Relaxed structures: W3VS6Te2

In W3VS6Te2, every V atom was replaced by Ti, Zr, Nb or Ta. Each began in the structure of W3VS6Te2, and the atoms and the lattice relaxed within its symmetry.

W3VS6Te2 (Imm2), relaxed in rVV10:
{"group": "Imm2", "cell": {"a": 3.281, "b": 26.201, "c": 5.693}, "sites": [["S", "4d", 0, 0.0576, 0.6563], ["S", "4d", 0, 0.1923, 0.3374], ["S", "4d", 0, 0.4427, 0.6687], ["Te", "4d", 0, 0.3274, 0.3393], ["V", "2a", 0, 0, 0.3249], ["W", "2b", 0, 0.5, 0.3328], ["W", "4d", 0, 0.2504, 0.6694]]}

W3VS6Te2 (Imm2), relaxed in HSE06+D3(BJ):
{"group": "Imm2", "cell": {"a": 3.164, "b": 24.857, "c": 5.505}, "sites": [["S", "4d", 0, 0.0597, 0.3454], ["S", "4d", 0, 0.1892, 0.6636], ["S", "4d", 0, 0.4406, 0.328], ["Te", "4d", 0, 0.3297, 0.6612], ["V", "2a", 0, 0, 0.6742], ["W", "2b", 0, 0.5, 0.666], ["W", "4d", 0, 0.2506, 0.3317]]}

W3TiS6Te2 (Imm2), relaxed in rVV10:
{"group": "Imm2", "cell": {"a": 3.308, "b": 26.2, "c": 5.773}, "sites": [["S", "4d", 0, 0.0575, 0.6688], ["S", "4d", 0, 0.1929, 0.3327], ["S", "4d", 0, 0.4402, 0.6685], ["Te", "4d", 0, 0.3268, 0.3345], ["Ti", "2a", 0, 0, 0.3175], ["W", "2b", 0, 0.5, 0.3448], ["W", "4d", 0, 0.2504, 0.6644]]}

W3TiS6Te2 (Imm2), relaxed in HSE06+D3(BJ):
{"group": "Imm2", "cell": {"a": 3.196, "b": 24.992, "c": 5.592}, "sites": [["S", "4d", 0, 0.0592, 0.6697], ["S", "4d", 0, 0.1902, 0.3303], ["S", "4d", 0, 0.4378, 0.6723], ["Te", "4d", 0, 0.3285, 0.3324], ["Ti", "2a", 0, 0, 0.318], ["W", "2b", 0, 0.5, 0.3487], ["W", "4d", 0, 0.2505, 0.6619]]}

W3ZrS6Te2 (Imm2), relaxed in rVV10:
{"group": "Imm2", "cell": {"a": 3.383, "b": 26.122, "c": 5.881}, "sites": [["S", "4d", 0, 0.0584, 0.6885], ["S", "4d", 0, 0.1941, 0.3262], ["S", "4d", 0, 0.4372, 0.6635], ["Te", "4d", 0, 0.3255, 0.3252], ["W", "2b", 0, 0.5, 0.3515], ["W", "4d", 0, 0.2502, 0.6578], ["Zr", "2a", 0, 0, 0.326]]}

W3ZrS6Te2 (Imm2), relaxed in HSE06+D3(BJ):
{"group": "Imm2", "cell": {"a": 3.263, "b": 24.943, "c": 5.705}, "sites": [["S", "4d", 0, 0.0602, 0.3113], ["S", "4d", 0, 0.1913, 0.675], ["S", "4d", 0, 0.4345, 0.3351], ["Te", "4d", 0, 0.3272, 0.6751], ["W", "2b", 0, 0.5, 0.6452], ["W", "4d", 0, 0.2504, 0.3437], ["Zr", "2a", 0, 0, 0.6743]]}

W3NbS6Te2 (Imm2), relaxed in rVV10:
{"group": "Imm2", "cell": {"a": 3.327, "b": 26.289, "c": 5.761}, "sites": [["Nb", "2a", 0, 0, 0.3311], ["S", "4d", 0, 0.0585, 0.6736], ["S", "4d", 0, 0.1931, 0.331], ["S", "4d", 0, 0.4398, 0.6647], ["Te", "4d", 0, 0.3262, 0.332], ["W", "2b", 0, 0.5, 0.3401], ["W", "4d", 0, 0.2504, 0.6631]]}

W3NbS6Te2 (Imm2), relaxed in HSE06+D3(BJ):
{"group": "Imm2", "cell": {"a": 3.212, "b": 24.962, "c": 5.579}, "sites": [["Nb", "2a", 0, 0, 0.3315], ["S", "4d", 0, 0.0607, 0.6732], ["S", "4d", 0, 0.1902, 0.3303], ["S", "4d", 0, 0.4373, 0.6661], ["Te", "4d", 0, 0.3284, 0.3318], ["W", "2b", 0, 0.5, 0.341], ["W", "4d", 0, 0.2505, 0.6623]]}

W3TaS6Te2 (Imm2), relaxed in rVV10:
{"group": "Imm2", "cell": {"a": 3.324, "b": 26.348, "c": 5.754}, "sites": [["S", "4d", 0, 0.0585, 0.6723], ["S", "4d", 0, 0.1932, 0.3311], ["S", "4d", 0, 0.4401, 0.6661], ["Ta", "2a", 0, 0, 0.332], ["Te", "4d", 0, 0.3261, 0.332], ["W", "2b", 0, 0.5, 0.3387], ["W", "4d", 0, 0.2504, 0.6632]]}

W3TaS6Te2 (Imm2), relaxed in HSE06+D3(BJ):
{"group": "Imm2", "cell": {"a": 3.214, "b": 25.01, "c": 5.58}, "sites": [["S", "4d", 0, 0.0607, 0.6729], ["S", "4d", 0, 0.1903, 0.3302], ["S", "4d", 0, 0.4375, 0.6669], ["Ta", "2a", 0, 0, 0.3322], ["Te", "4d", 0, 0.3281, 0.3316], ["W", "2b", 0, 0.5, 0.3401], ["W", "4d", 0, 0.2505, 0.6622]]}

W3NbS6Te2 (Imm2), held on the lattice of W3VS6Te2, relaxed in r2SCAN+D3(BJ):
{"group": "Imm2", "cell": {"a": 3.232, "b": 25.927, "c": 5.611}, "sites": [["Nb", "2a", 0, 0, 0.3319], ["S", "4d", 0, 0.0589, 0.6741], ["S", "4d", 0, 0.1925, 0.3301], ["S", "4d", 0, 0.4393, 0.6655], ["Te", "4d", 0, 0.3264, 0.3318], ["W", "2b", 0, 0.5, 0.3408], ["W", "4d", 0, 0.2504, 0.6622]]}

W3NbS6Te2 (Imm2), held on the lattice of W3VS6Te2, relaxed in rVV10:
{"group": "Imm2", "cell": {"a": 3.282, "b": 26.196, "c": 5.693}, "sites": [["Nb", "2a", 0, 0, 0.3311], ["S", "4d", 0, 0.0592, 0.6729], ["S", "4d", 0, 0.1922, 0.331], ["S", "4d", 0, 0.4391, 0.6652], ["Te", "4d", 0, 0.3271, 0.3324], ["W", "2b", 0, 0.5, 0.3401], ["W", "4d", 0, 0.2505, 0.6629]]}

W3NbS6Te2 (Imm2), held on the lattice of W3VS6Te2, relaxed in HSE06+D3(BJ):
{"group": "Imm2", "cell": {"a": 3.165, "b": 24.856, "c": 5.505}, "sites": [["Nb", "2a", 0, 0, 0.3312], ["S", "4d", 0, 0.0615, 0.6721], ["S", "4d", 0, 0.1892, 0.3307], ["S", "4d", 0, 0.4364, 0.6661], ["Te", "4d", 0, 0.3294, 0.3326], ["W", "2b", 0, 0.5, 0.3404], ["W", "4d", 0, 0.2506, 0.6626]]}
